Relaxed structures from a DFT study of As on Al's site in Al2O3 (R-3c)

They can include metastable forms and reference structures, such as a clean host or a free molecule. Learned potentials proposed many of the starting structures, and made any amorphous part.

A periodic cell (Al31AsO48, charge +2), relaxed in r2SCAN:
80
Lattice="-4.7595 -8.2436 0 -9.5189 0 0 -4.7595 -2.7479 -8.6638" pbc="T T T"
Al -7.147 -4.165 -8.451
Al -11.856 -4.111 -8.451
Al -14.275 -8.244 -8.432
Al -9.547 -8.218 -8.45
O -13.335 -9.632 -7.592
O -15.947 -8.365 -7.592
O -11.175 -8.374 -7.578
O -8.797 -6.766 -7.586
O -13.544 -6.735 -7.592
O -10.977 -5.486 -7.585
O -6.196 -5.496 -7.58
O -8.777 -4.237 -7.586
O -11.18 -2.621 -7.579
O -8.656 -9.657 -7.535
O -13.546 -4.16 -7.535
O -6.347 -2.673 -7.538
Al -11.883 -6.861 -6.745
Al -7.152 -6.865 -6.745
Al -9.514 -2.766 -6.745
As -4.761 -2.75 -6.682
Al -16.588 -9.578 -6.255
Al -11.963 -9.581 -6.254
Al -14.276 -5.576 -6.255
Al -9.516 -5.497 -6.259
O -10.246 -9.769 -5.44
O -14.986 -9.731 -5.414
O -12.636 -8.12 -5.415
O -7.869 -8.143 -5.425
O -15.206 -6.888 -5.415
O -10.439 -6.876 -5.424
O -12.631 -5.603 -5.424
O -7.86 -5.607 -5.424
O -10.251 -4.009 -5.424
O -5.452 -3.997 -5.442
O -12.851 -2.729 -5.443
O -8.051 -2.747 -5.424
Al -14.276 -8.245 -4.551
Al -9.495 -8.209 -4.559
Al -11.878 -4.158 -4.56
Al -7.177 -4.122 -4.56
Al -11.898 -6.881 -4.091
Al -7.127 -6.867 -4.091
Al -9.524 -2.744 -4.09
Al -4.757 -2.748 -3.964
O -10.963 -8.261 -3.273
O -8.775 -6.981 -3.25
O -11.174 -5.395 -3.251
O -6.4 -5.366 -3.274
O -11.187 -2.862 -3.274
O -6.214 -8.243 -3.246
O -13.546 -6.983 -3.245
O -8.6 -4.113 -3.25
O -3.835 -4.134 -3.249
O -6.417 -2.855 -3.248
O -8.79 -1.263 -3.246
O -4.019 -1.256 -3.249
Al -9.517 -5.497 -2.421
Al -4.765 -5.511 -2.413
Al -7.145 -1.362 -2.413
Al -2.362 -1.375 -2.413
Al -14.276 -8.245 -1.926
Al -9.499 -8.245 -1.921
Al -11.906 -4.138 -1.921
Al -7.145 -4.107 -1.92
O -7.844 -8.359 -1.063
O -12.625 -8.35 -1.073
O -10.226 -6.765 -1.092
O -5.493 -6.764 -1.074
O -12.831 -5.515 -1.063
O -8.065 -5.478 -1.092
O -10.259 -4.25 -1.092
O -5.492 -4.233 -1.089
O -7.876 -2.619 -1.062
O -3.107 -2.646 -1.091
O -10.432 -1.38 -1.074
O -5.672 -1.371 -1.091
Al -11.858 -6.874 -0.285
Al -7.152 -6.837 -0.285
Al -9.539 -2.781 -0.285
Al -4.757 -2.749 -0.243

A periodic cell (Al31AsO48), relaxed in r2SCAN:
80
Lattice="-4.7595 -8.2436 0 -9.5189 0 0 -4.7595 -2.7479 -8.6638" pbc="T T T"
Al -14.275 -8.252 -8.418
Al -9.526 -8.206 -8.442
Al -7.169 -4.16 -8.443
Al -11.852 -4.143 -8.441
O -13.394 -9.607 -7.569
O -8.489 -9.443 -7.605
O -11.163 -8.375 -7.572
O -15.89 -8.335 -7.569
O -13.54 -6.813 -7.568
O -8.776 -6.745 -7.585
O -10.96 -5.522 -7.586
O -6.204 -5.494 -7.57
O -13.444 -4.423 -7.603
O -8.808 -4.242 -7.586
O -11.18 -2.64 -7.57
O -6.613 -2.642 -7.608
As -4.758 -2.756 -6.845
Al -11.889 -6.882 -6.737
Al -7.134 -6.87 -6.735
Al -9.522 -2.758 -6.736
Al -9.515 -5.503 -6.256
Al -16.621 -9.593 -6.241
Al -11.941 -9.613 -6.244
Al -14.263 -5.549 -6.242
O -14.99 -9.734 -5.398
O -12.632 -8.131 -5.398
O -7.864 -8.129 -5.401
O -15.2 -6.889 -5.398
O -10.435 -6.877 -5.412
O -12.615 -5.621 -5.4
O -7.866 -5.613 -5.411
O -10.244 -4.02 -5.413
O -8.065 -2.76 -5.401
O -10.319 -9.702 -5.337
O -5.476 -4.1 -5.336
O -12.747 -2.708 -5.332
Al -14.274 -8.251 -4.556
Al -9.516 -8.237 -4.559
Al -11.881 -4.137 -4.559
Al -7.147 -4.136 -4.559
Al -11.896 -6.877 -4.084
Al -7.136 -6.879 -4.083
Al -9.513 -2.754 -4.083
Al -4.753 -2.755 -4.089
O -6.211 -8.251 -3.237
O -10.984 -8.238 -3.223
O -13.547 -6.99 -3.237
O -8.791 -6.983 -3.248
O -11.159 -5.391 -3.249
O -6.413 -5.407 -3.223
O -8.595 -4.135 -3.249
O -3.825 -4.123 -3.242
O -11.147 -2.866 -3.223
O -6.404 -2.876 -3.245
O -8.787 -1.269 -3.236
O -4.037 -1.266 -3.244
Al -9.515 -5.503 -2.406
Al -4.746 -5.501 -2.412
Al -7.137 -1.39 -2.412
Al -2.382 -1.376 -2.414
Al -14.275 -8.251 -1.91
Al -9.524 -8.25 -1.929
Al -11.889 -4.122 -1.929
Al -7.132 -4.137 -1.929
O -12.632 -8.361 -1.05
O -7.879 -8.366 -1.11
O -10.241 -6.764 -1.083
O -5.482 -6.772 -1.054
O -12.81 -5.488 -1.109
O -8.061 -5.503 -1.085
O -10.243 -4.244 -1.083
O -5.483 -4.237 -1.084
O -7.855 -2.656 -1.11
O -3.109 -2.644 -1.084
O -10.432 -1.376 -1.052
O -5.676 -1.384 -1.083
Al -7.166 -6.879 -0.252
Al -11.88 -6.849 -0.25
Al -9.498 -2.782 -0.249
Al -4.756 -2.755 -0.239

A periodic cell (Al31AsO48, charge -2), relaxed in r2SCAN:
80
Lattice="-4.7595 -8.2436 0 -9.5189 0 0 -4.7595 -2.7479 -8.6638" pbc="T T T"
Al -9.531 -8.172 -8.461
Al -11.834 -4.162 -8.46
Al -7.207 -4.177 -8.458
Al -14.282 -8.252 -8.409
O -13.427 -9.593 -7.567
O -8.433 -9.324 -7.614
O -11.165 -8.377 -7.574
O -15.871 -8.317 -7.569
O -13.548 -6.84 -7.568
O -8.775 -6.724 -7.588
O -10.961 -5.543 -7.588
O -6.216 -5.492 -7.574
O -13.387 -4.536 -7.617
O -8.84 -4.24 -7.588
As -4.764 -2.754 -7.567
O -11.192 -2.643 -7.573
O -6.755 -2.648 -7.611
Al -11.917 -6.898 -6.719
Al -7.122 -6.881 -6.719
Al -9.534 -2.735 -6.718
Al -9.525 -5.502 -6.259
Al -11.874 -9.65 -6.21
Al -16.702 -9.64 -6.211
Al -14.278 -5.464 -6.212
O -15.012 -9.729 -5.386
O -12.642 -8.144 -5.386
O -7.868 -8.116 -5.389
O -15.199 -6.883 -5.386
O -10.441 -6.868 -5.413
O -12.615 -5.634 -5.39
O -7.885 -5.617 -5.413
O -10.25 -4.028 -5.413
O -8.092 -2.762 -5.389
O -10.36 -9.641 -5.268
O -5.527 -4.159 -5.272
O -12.688 -2.712 -5.268
Al -9.533 -8.245 -4.556
Al -11.896 -4.127 -4.557
Al -7.148 -4.14 -4.558
Al -14.284 -8.251 -4.487
Al -4.765 -2.757 -4.318
Al -11.913 -6.878 -4.078
Al -7.139 -6.885 -4.078
Al -9.52 -2.747 -4.078
O -3.833 -4.126 -3.253
O -6.417 -2.878 -3.253
O -4.045 -1.26 -3.252
O -10.983 -8.207 -3.205
O -6.228 -8.249 -3.221
O -13.549 -6.985 -3.222
O -8.798 -6.973 -3.248
O -11.162 -5.396 -3.249
O -6.452 -5.413 -3.207
O -8.614 -4.14 -3.248
O -11.137 -2.886 -3.205
O -8.795 -1.275 -3.222
Al -9.524 -5.504 -2.402
Al -4.764 -5.492 -2.448
Al -7.134 -1.389 -2.447
Al -2.396 -1.387 -2.447
Al -11.911 -4.116 -1.951
Al -7.131 -4.13 -1.951
Al -9.53 -8.263 -1.949
Al -14.283 -8.25 -1.643
O -12.514 -8.357 -1.105
O -7.895 -8.367 -1.127
O -10.231 -6.764 -1.082
O -5.561 -6.667 -1.109
O -12.816 -5.482 -1.13
O -8.08 -5.486 -1.082
O -10.261 -4.264 -1.083
O -5.491 -4.212 -1.084
O -7.86 -2.664 -1.13
O -3.141 -2.657 -1.083
O -10.498 -1.488 -1.107
O -5.663 -1.398 -1.085
Al -7.216 -6.868 -0.24
Al -11.859 -6.818 -0.24
Al -9.497 -2.824 -0.243
Al -4.766 -2.755 -0.24

A periodic cell (Al31AsO48, charge -4), relaxed in r2SCAN:
80
Lattice="-4.7595 -8.2436 0 -9.5189 0 0 -4.7595 -2.7479 -8.6638" pbc="T T T"
Al -9.549 -8.146 -8.454
Al -14.283 -8.296 -8.424
Al -7.172 -4.152 -8.39
Al -11.919 -4.049 -8.278
O -13.405 -9.559 -7.566
O -8.416 -9.191 -7.636
O -15.854 -8.297 -7.589
O -11.149 -8.35 -7.57
O -13.538 -6.966 -7.573
O -8.809 -6.687 -7.582
O -10.985 -5.495 -7.559
O -6.28 -5.547 -7.56
O -13.508 -4.792 -7.56
O -8.837 -4.241 -7.564
As -13.831 -2.861 -7.601
O -6.813 -2.64 -7.598
O -10.979 -2.546 -7.586
Al -11.942 -6.897 -6.725
Al -7.157 -6.919 -6.731
Al -9.431 -2.695 -6.706
Al -16.7 -9.697 -6.254
Al -9.525 -5.484 -6.256
Al -11.78 -9.68 -6.249
Al -14.336 -5.491 -6.166
O -14.986 -9.72 -5.367
O -12.601 -8.166 -5.38
O -7.863 -8.122 -5.402
O -15.215 -6.896 -5.381
O -10.425 -6.858 -5.421
O -12.605 -5.629 -5.394
O -7.884 -5.609 -5.394
O -10.231 -4.02 -5.384
O -8.062 -2.759 -5.372
O -10.284 -9.665 -5.298
O -5.519 -4.141 -5.251
O -12.624 -2.681 -5.149
Al -9.514 -8.247 -4.569
Al -11.876 -4.141 -4.532
Al -7.136 -4.132 -4.537
Al -14.266 -8.252 -4.446
Al -4.735 -2.749 -4.298
Al -11.9 -6.886 -4.095
Al -7.126 -6.888 -4.081
Al -9.516 -2.728 -4.072
O -10.915 -8.214 -3.275
O -8.779 -6.958 -3.261
O -13.556 -6.908 -3.338
O -11.148 -5.396 -3.255
O -6.243 -8.248 -3.238
O -6.443 -5.4 -3.198
O -8.603 -4.127 -3.238
O -3.83 -4.116 -3.238
O -11.111 -2.883 -3.157
O -6.408 -2.856 -3.234
O -8.78 -1.282 -3.23
O -4.033 -1.254 -3.228
Al -4.748 -5.513 -2.451
Al -9.508 -5.502 -2.404
Al -2.38 -1.361 -2.42
Al -7.129 -1.344 -2.424
Al -9.525 -8.257 -1.954
Al -11.922 -4.089 -1.937
Al -7.134 -4.093 -1.929
Al -14.218 -8.288 -1.378
O -12.43 -8.143 -1.402
O -12.823 -5.444 -1.15
O -7.897 -8.351 -1.136
O -10.207 -6.742 -1.109
O -5.534 -6.68 -1.092
O -8.053 -5.491 -1.098
O -10.263 -4.275 -1.097
O -5.505 -4.189 -1.066
O -7.889 -2.617 -1.119
O -3.157 -2.635 -1.069
O -10.516 -1.498 -1.072
O -5.693 -1.356 -1.069
Al -11.865 -6.817 -0.256
Al -7.2 -6.89 -0.198
Al -9.524 -2.883 -0.221
Al -4.795 -2.702 -0.223

A periodic cell (Al31AsO48, charge -3, atomic moments summing to 0.6 μB), relaxed in r2SCAN:
80
Lattice="-4.7595 -8.2436 0 -9.5189 0 0 -4.7595 -2.7479 -8.6638" pbc="T T T"
Al -14.277 -8.273 -8.415
Al -9.55 -8.142 -8.449
Al -7.178 -4.152 -8.412
Al -11.89 -4.097 -8.417
O -13.428 -9.579 -7.565
O -8.427 -9.197 -7.6
O -11.163 -8.351 -7.571
O -15.854 -8.305 -7.571
O -13.545 -6.905 -7.564
O -8.786 -6.688 -7.583
O -10.972 -5.509 -7.578
O -6.235 -5.518 -7.563
O -13.426 -4.684 -7.598
O -8.837 -4.23 -7.573
As -4.467 -2.787 -7.602
O -11.117 -2.599 -7.573
O -6.787 -2.633 -7.604
Al -11.926 -6.889 -6.723
Al -7.134 -6.893 -6.72
Al -9.492 -2.713 -6.708
Al -9.521 -5.487 -6.258
Al -16.701 -9.652 -6.218
Al -11.819 -9.668 -6.233
Al -14.298 -5.476 -6.196
O -14.996 -9.722 -5.373
O -12.616 -8.154 -5.378
O -7.855 -8.109 -5.382
O -15.194 -6.884 -5.373
O -10.428 -6.858 -5.416
O -12.609 -5.632 -5.385
O -7.876 -5.609 -5.402
O -10.235 -4.019 -5.396
O -8.073 -2.756 -5.377
O -10.312 -9.649 -5.284
O -5.511 -4.145 -5.267
O -12.64 -2.691 -5.195
Al -9.518 -8.242 -4.559
Al -7.132 -4.132 -4.552
Al -14.266 -8.251 -4.459
Al -11.877 -4.134 -4.539
Al -4.74 -2.751 -4.308
Al -11.899 -6.881 -4.087
Al -7.123 -6.884 -4.071
Al -9.51 -2.736 -4.069
O -11.147 -5.394 -3.252
O -10.945 -8.207 -3.238
O -6.223 -8.245 -3.22
O -13.535 -6.962 -3.247
O -8.783 -6.963 -3.249
O -6.437 -5.405 -3.2
O -8.6 -4.133 -3.241
O -3.825 -4.121 -3.241
O -11.113 -2.883 -3.173
O -6.401 -2.869 -3.248
O -8.777 -1.277 -3.221
O -4.031 -1.255 -3.238
Al -7.114 -1.375 -2.45
Al -9.511 -5.501 -2.4
Al -4.747 -5.501 -2.442
Al -2.379 -1.371 -2.425
Al -9.521 -8.259 -1.947
Al -11.91 -4.1 -1.94
Al -7.125 -4.116 -1.939
Al -14.238 -8.257 -1.508
O -12.43 -8.302 -1.216
O -7.889 -8.356 -1.131
O -10.22 -6.753 -1.089
O -5.545 -6.662 -1.094
O -12.811 -5.466 -1.139
O -8.062 -5.49 -1.087
O -10.257 -4.27 -1.089
O -5.49 -4.195 -1.075
O -7.865 -2.644 -1.128
O -3.135 -2.643 -1.069
O -10.493 -1.487 -1.081
O -5.662 -1.382 -1.078
Al -7.203 -6.881 -0.211
Al -11.862 -6.8 -0.23
Al -9.507 -2.859 -0.23
Al -4.771 -2.72 -0.227

A periodic cell (Al31AsO48, charge -1, atomic moments summing to 0.7 μB), relaxed in r2SCAN:
80
Lattice="-4.7595 -8.2436 0 -9.5189 0 0 -4.7595 -2.7479 -8.6638" pbc="T T T"
Al -9.531 -8.184 -8.452
Al -11.842 -4.157 -8.452
Al -7.199 -4.169 -8.452
Al -14.283 -8.251 -8.414
O -13.419 -9.597 -7.569
O -8.454 -9.356 -7.59
O -11.167 -8.378 -7.578
O -15.881 -8.324 -7.57
O -13.55 -6.829 -7.569
O -8.777 -6.729 -7.591
O -10.961 -5.538 -7.591
O -6.213 -5.49 -7.578
O -13.398 -4.504 -7.591
O -8.835 -4.242 -7.591
O -11.192 -2.641 -7.578
O -6.723 -2.649 -7.59
As -4.764 -2.754 -7.344
Al -11.91 -6.891 -6.73
Al -7.13 -6.876 -6.73
Al -9.532 -2.744 -6.73
Al -9.525 -5.503 -6.257
Al -16.671 -9.621 -6.212
Al -11.905 -9.634 -6.213
Al -14.276 -5.499 -6.213
O -15.006 -9.732 -5.395
O -12.642 -8.138 -5.395
O -7.866 -8.118 -5.39
O -15.204 -6.886 -5.395
O -10.443 -6.873 -5.413
O -12.617 -5.635 -5.39
O -7.879 -5.616 -5.413
O -10.252 -4.024 -5.414
O -8.091 -2.76 -5.39
O -10.347 -9.657 -5.305
O -5.518 -4.142 -5.304
O -12.707 -2.714 -5.303
Al -14.284 -8.251 -4.551
Al -9.531 -8.247 -4.563
Al -11.897 -4.127 -4.563
Al -7.147 -4.138 -4.563
Al -4.765 -2.757 -4.265
Al -11.906 -6.874 -4.084
Al -7.147 -6.881 -4.084
Al -9.52 -2.756 -4.084
O -3.832 -4.12 -3.254
O -6.412 -2.881 -3.254
O -4.051 -1.264 -3.254
O -6.22 -8.253 -3.232
O -11.001 -8.219 -3.203
O -13.557 -6.989 -3.232
O -8.801 -6.979 -3.249
O -11.164 -5.39 -3.249
O -6.435 -5.423 -3.204
O -8.607 -4.141 -3.249
O -11.137 -2.867 -3.203
O -8.796 -1.266 -3.232
Al -9.524 -5.504 -2.404
Al -4.753 -5.486 -2.432
Al -7.135 -1.401 -2.432
Al -2.406 -1.381 -2.432
Al -14.284 -8.251 -1.886
Al -9.535 -8.255 -1.948
Al -11.902 -4.117 -1.948
Al -7.135 -4.137 -1.948
O -12.619 -8.358 -1.056
O -7.896 -8.367 -1.122
O -10.246 -6.764 -1.085
O -5.506 -6.757 -1.056
O -12.817 -5.483 -1.123
O -8.073 -5.497 -1.085
O -10.255 -4.251 -1.085
O -5.49 -4.234 -1.086
O -7.861 -2.662 -1.123
O -3.123 -2.646 -1.086
O -10.449 -1.396 -1.057
O -5.682 -1.389 -1.086
Al -7.201 -6.876 -0.241
Al -11.875 -6.828 -0.241
Al -9.498 -2.805 -0.242
Al -4.765 -2.756 -0.244

A periodic cell (Al31AsO48, charge +1, atomic moments summing to 0.9 μB), relaxed in r2SCAN:
80
Lattice="-4.7595 -8.2436 0 -9.5189 0 0 -4.7595 -2.7479 -8.6638" pbc="T T T"
Al -9.536 -8.205 -8.451
Al -7.162 -4.161 -8.452
Al -11.852 -4.126 -8.451
Al -14.276 -8.245 -8.428
O -13.366 -9.618 -7.583
O -8.557 -9.533 -7.589
O -11.168 -8.371 -7.577
O -15.92 -8.347 -7.583
O -13.542 -6.77 -7.583
O -8.787 -6.752 -7.589
O -10.969 -5.502 -7.589
O -6.202 -5.49 -7.577
O -13.492 -4.309 -7.587
O -8.795 -4.238 -7.589
O -11.18 -2.63 -7.577
O -6.502 -2.649 -7.589
As -4.756 -2.748 -6.764
Al -11.886 -6.869 -6.743
Al -7.144 -6.863 -6.743
Al -9.52 -2.76 -6.743
Al -9.517 -5.497 -6.259
Al -16.602 -9.582 -6.25
Al -11.956 -9.592 -6.25
Al -14.27 -5.562 -6.249
O -14.987 -9.729 -5.409
O -10.29 -9.723 -5.38
O -12.635 -8.12 -5.409
O -7.868 -8.133 -5.416
O -15.205 -6.887 -5.409
O -10.438 -6.872 -5.42
O -12.623 -5.607 -5.416
O -7.865 -5.608 -5.421
O -5.47 -4.054 -5.381
O -10.246 -4.011 -5.421
O -8.059 -2.752 -5.416
O -12.789 -2.714 -5.38
Al -14.276 -8.245 -4.557
Al -9.507 -8.22 -4.562
Al -11.879 -4.144 -4.562
Al -7.163 -4.128 -4.562
Al -11.898 -6.873 -4.089
Al -7.134 -6.871 -4.089
Al -9.518 -2.747 -4.089
Al -4.757 -2.749 -4.029
O -10.975 -8.245 -3.251
O -8.785 -6.979 -3.251
O -11.166 -5.39 -3.251
O -6.408 -5.386 -3.251
O -8.599 -4.122 -3.251
O -11.167 -2.861 -3.251
O -6.214 -8.244 -3.245
O -13.547 -6.984 -3.244
O -3.83 -4.126 -3.249
O -6.413 -2.863 -3.248
O -8.789 -1.263 -3.245
O -4.028 -1.258 -3.248
Al -9.517 -5.497 -2.415
Al -4.757 -5.503 -2.416
Al -7.142 -1.372 -2.416
Al -2.372 -1.372 -2.416
Al -14.276 -8.245 -1.921
Al -9.513 -8.244 -1.927
Al -11.897 -4.127 -1.928
Al -7.14 -4.121 -1.927
O -12.628 -8.354 -1.068
O -7.866 -8.36 -1.09
O -10.237 -6.761 -1.089
O -5.487 -6.764 -1.068
O -12.821 -5.496 -1.09
O -8.062 -5.489 -1.089
O -10.251 -4.242 -1.089
O -5.489 -4.231 -1.091
O -7.863 -2.636 -1.09
O -3.109 -2.642 -1.092
O -10.435 -1.374 -1.068
O -5.675 -1.375 -1.091
Al -11.875 -6.86 -0.269
Al -7.157 -6.859 -0.269
Al -9.518 -2.773 -0.268
Al -4.757 -2.749 -0.246

A periodic cell (Al31AsO48, charge -4), relaxed in r2SCAN:
80
Lattice="-4.7595 -8.2436 0 -9.5189 0 0 -4.7595 -2.7479 -8.6638" pbc="T T T"
Al -9.495 -8.265 -8.421
Al -14.239 -8.212 -8.431
Al -7.184 -4.153 -8.446
Al -11.777 -4.132 -8.384
O -10.85 -5.682 -7.684
O -11.036 -2.521 -7.683
O -13.373 -9.568 -7.594
O -8.383 -9.334 -7.636
O -11.141 -8.385 -7.577
O -15.805 -8.289 -7.585
O -8.753 -6.764 -7.604
O -13.521 -6.747 -7.571
O -6.359 -5.582 -7.636
O -8.825 -4.244 -7.602
O -6.657 -2.662 -7.649
As -13.91 -3.557 -7.465
Al -7.142 -6.93 -6.759
Al -9.481 -2.704 -6.758
Al -11.902 -6.905 -6.712
O -12.322 -4.259 -6.719
Al -11.771 -9.716 -6.275
Al -16.734 -9.649 -6.284
Al -9.497 -5.526 -6.303
Al -14.356 -5.471 -6.175
O -14.996 -9.746 -5.424
O -12.608 -8.233 -5.415
O -7.868 -8.108 -5.407
O -15.22 -6.913 -5.401
O -10.43 -6.881 -5.422
O -7.884 -5.621 -5.399
O -10.2 -4.04 -5.422
O -8.062 -2.776 -5.409
O -10.301 -9.687 -5.293
O -12.724 -5.848 -5.247
O -5.546 -4.199 -5.108
O -12.693 -2.539 -5.128
Al -11.992 -4.163 -4.913
Al -14.261 -8.28 -4.586
Al -9.518 -8.269 -4.57
Al -7.179 -4.142 -4.525
Al -4.764 -2.756 -4.249
Al -7.138 -6.892 -4.1
Al -9.548 -2.772 -4.104
Al -11.9 -6.905 -4.045
O -6.223 -8.267 -3.268
O -8.787 -6.972 -3.263
O -11.128 -5.413 -3.271
O -3.812 -4.135 -3.28
O -10.967 -8.234 -3.226
O -13.578 -7.034 -3.227
O -6.452 -5.468 -3.153
O -8.594 -4.14 -3.248
O -11.091 -2.851 -3.18
O -6.42 -2.87 -3.209
O -8.787 -1.294 -3.247
O -4.063 -1.235 -3.211
Al -9.516 -5.505 -2.41
Al -4.729 -5.496 -2.434
Al -7.13 -1.389 -2.396
Al -2.396 -1.389 -2.446
Al -11.872 -4.118 -2.056
Al -14.254 -8.262 -1.897
Al -9.523 -8.25 -1.945
Al -7.109 -4.142 -1.923
O -12.527 -8.291 -1.214
O -12.776 -5.472 -1.177
O -7.9 -8.35 -1.135
O -5.466 -6.79 -1.054
O -10.213 -6.736 -1.123
O -8.037 -5.496 -1.068
O -5.451 -4.281 -1.114
O -10.215 -4.234 -1.108
O -7.831 -2.668 -1.101
O -3.126 -2.65 -1.129
O -10.492 -1.382 -1.124
O -5.653 -1.4 -1.08
Al -11.861 -6.813 -0.253
Al -4.73 -2.806 -0.27
Al -7.15 -6.911 -0.221
Al -9.508 -2.747 -0.223

A periodic cell (Al75AsO114, charge +2), relaxed in r2SCAN:
190
Lattice="7.1392 9.6176 4.3319 11.8987 -1.3739 -4.3319 -4.7595 10.9915 -4.3319" pbc="T T T"
O 7.873 8.206 -7.535
O 5.55 9.688 -7.535
O 7.995 10.958 -7.535
As 7.139 9.617 -6.684
Al 7.143 6.79 -6.259
Al 4.689 11.028 -6.259
Al 9.586 11.034 -6.259
O 8.784 4.244 -5.425
O 6.214 5.485 -5.413
O 10.972 5.502 -5.42
O 4.04 6.764 -5.425
O 8.781 6.768 -5.424
O 1.66 8.355 -5.42
O 6.445 8.369 -5.442
O 11.16 8.36 -5.425
O 3.851 9.62 -5.424
O 8.567 9.64 -5.442
O 6.406 10.842 -5.442
O 1.663 10.88 -5.425
O 11.18 10.882 -5.412
O 4.024 12.484 -5.413
O 8.786 12.464 -5.424
O 6.218 13.728 -5.425
O 10.97 13.728 -5.425
O 8.786 14.994 -5.42
Al 7.139 4.11 -4.567
Al 11.899 4.132 -4.58
Al 0.009 8.238 -4.58
Al 4.716 8.242 -4.554
Al 9.542 8.205 -4.554
Al 2.37 12.371 -4.567
Al 7.161 12.404 -4.554
Al 11.909 12.371 -4.567
Al 9.51 16.482 -4.58
Al 11.865 1.407 -4.123
Al 4.757 5.491 -4.09
Al 9.517 5.482 -4.092
Al -2.334 9.63 -4.124
Al 2.369 9.626 -4.091
Al 11.904 9.617 -4.09
Al 4.757 13.744 -4.09
Al 9.532 13.744 -4.091
Al 11.887 17.815 -4.124
Al 7.139 9.617 -3.963
O 8.087 -0.023 -3.264
O 12.619 2.846 -3.253
O 7.87 2.851 -3.252
O 10.441 4.115 -3.256
O 3.11 5.386 -3.252
O 7.869 5.38 -3.253
O 12.625 5.379 -3.253
O 0.726 6.985 -3.253
O 5.499 6.997 -3.276
O 10.245 6.975 -3.252
O 3.298 8.249 -3.252
O 8.062 8.235 -3.255
O 12.818 8.243 -3.252
O -1.464 8.257 -3.253
O 0.723 9.509 -3.256
O 5.48 9.509 -3.255
O 10.228 9.507 -3.276
O 3.105 11.104 -3.253
O 7.876 11.108 -3.255
O 5.691 12.348 -3.276
O 0.914 12.367 -3.252
O 10.444 12.367 -3.253
O -1.683 13.617 -3.264
O 7.875 13.628 -3.252
O 12.633 13.633 -3.252
O 5.49 15.222 -3.252
O 10.254 15.228 -3.256
O 15.014 15.258 -3.264
O 8.067 16.488 -3.253
O 10.263 17.748 -3.253
O 10.239 1.24 -3.247
O 5.683 4.123 -3.25
O -1.665 11.121 -3.247
O 12.626 11.103 -3.25
O 3.109 13.626 -3.25
O 12.844 16.49 -3.247
Al 4.764 2.749 -2.415
Al 9.516 2.758 -2.408
Al 14.268 2.762 -2.414
Al -2.362 6.871 -2.414
Al 2.376 6.867 -2.409
Al 7.138 6.854 -2.4
Al 11.903 6.867 -2.409
Al 0.011 10.989 -2.408
Al 4.748 11 -2.4
Al 9.533 10.997 -2.399
Al 14.275 10.994 -2.415
Al 2.379 15.108 -2.415
Al 7.14 15.118 -2.409
Al 11.891 15.105 -2.408
Al 9.511 19.219 -2.414
Al 4.774 -0.003 -1.942
Al 2.378 4.122 -1.926
Al 7.139 4.119 -1.923
Al 11.894 4.124 -1.93
Al 0.005 8.246 -1.93
Al 4.754 8.242 -1.912
Al 9.523 8.239 -1.912
Al 14.28 8.241 -1.926
Al 2.378 12.367 -1.923
Al 7.141 12.371 -1.912
Al 11.901 12.366 -1.923
Al 16.653 12.378 -1.942
Al -0.009 16.476 -1.942
Al 4.761 16.489 -1.926
Al 9.519 16.482 -1.93
O 4.048 1.481 -1.094
O 1.446 2.731 -1.065
O 6.218 2.749 -1.085
O -0.736 4.012 -1.088
O 4.025 4.003 -1.082
O 8.792 4.009 -1.085
O 1.648 5.605 -1.086
O 6.407 5.608 -1.089
O 11.169 5.607 -1.085
O 15.931 5.6 -1.089
O 3.837 6.867 -1.089
O 8.595 6.868 -1.085
O 13.36 6.867 -1.086
O 1.651 8.133 -1.085
O 6.411 8.134 -1.091
O 11.172 8.133 -1.089
O 15.949 8.13 -1.065
O 4.031 9.731 -1.084
O 8.788 9.728 -1.091
O 13.559 9.727 -1.082
O 1.456 10.99 -1.086
O 6.219 10.989 -1.091
O 10.978 10.988 -1.089
O 15.731 11.008 -1.094
O 4.033 12.256 -1.089
O 8.792 12.252 -1.084
O 13.548 12.253 -1.085
O 1.652 13.849 -1.085
O 6.409 13.852 -1.089
O 11.169 13.853 -1.085
O 3.835 15.122 -1.082
O 8.598 15.112 -1.086
O 1.639 16.362 -1.094
O 6.41 16.379 -1.086
O 4.023 17.99 -1.065
O 6.222 19.24 -1.089
Al 2.422 1.372 -0.292
Al 16.639 9.654 -0.292
Al 2.358 17.825 -0.292
Al 4.757 5.493 -0.249
Al 9.519 5.495 -0.241
Al 2.379 9.617 -0.241
Al 7.139 9.617 -0.243
Al 11.902 9.616 -0.249
Al 4.759 13.743 -0.249
Al 9.52 13.739 -0.241
Al 4.764 2.753 0.233
Al 2.378 6.871 0.237
Al 7.14 6.867 0.24
Al 11.898 6.867 0.237
Al 4.758 10.992 0.24
Al 9.521 10.993 0.24
Al 14.271 10.992 0.233
Al 2.382 15.106 0.233
Al 7.142 15.114 0.237
O 5.483 4.23 1.078
O 3.298 5.495 1.077
O 8.061 5.498 1.087
O 5.49 6.756 1.08
O 10.247 6.758 1.084
O 3.11 8.356 1.084
O 7.867 8.356 1.085
O 12.63 8.352 1.076
O 5.683 9.618 1.085
O 10.442 9.619 1.08
O 3.112 10.879 1.087
O 7.868 10.878 1.085
O 12.633 10.877 1.078
O 5.486 12.476 1.08
O 10.246 12.474 1.087
O 3.302 13.745 1.078
O 8.062 13.738 1.085
O 5.49 15.005 1.077
Al 4.76 8.239 1.906
Al 9.522 8.245 1.906
Al 7.136 12.367 1.906
Al 7.139 9.617 2.396
O 6.225 8.242 3.261
O 8.787 9.513 3.261
O 6.405 11.096 3.261
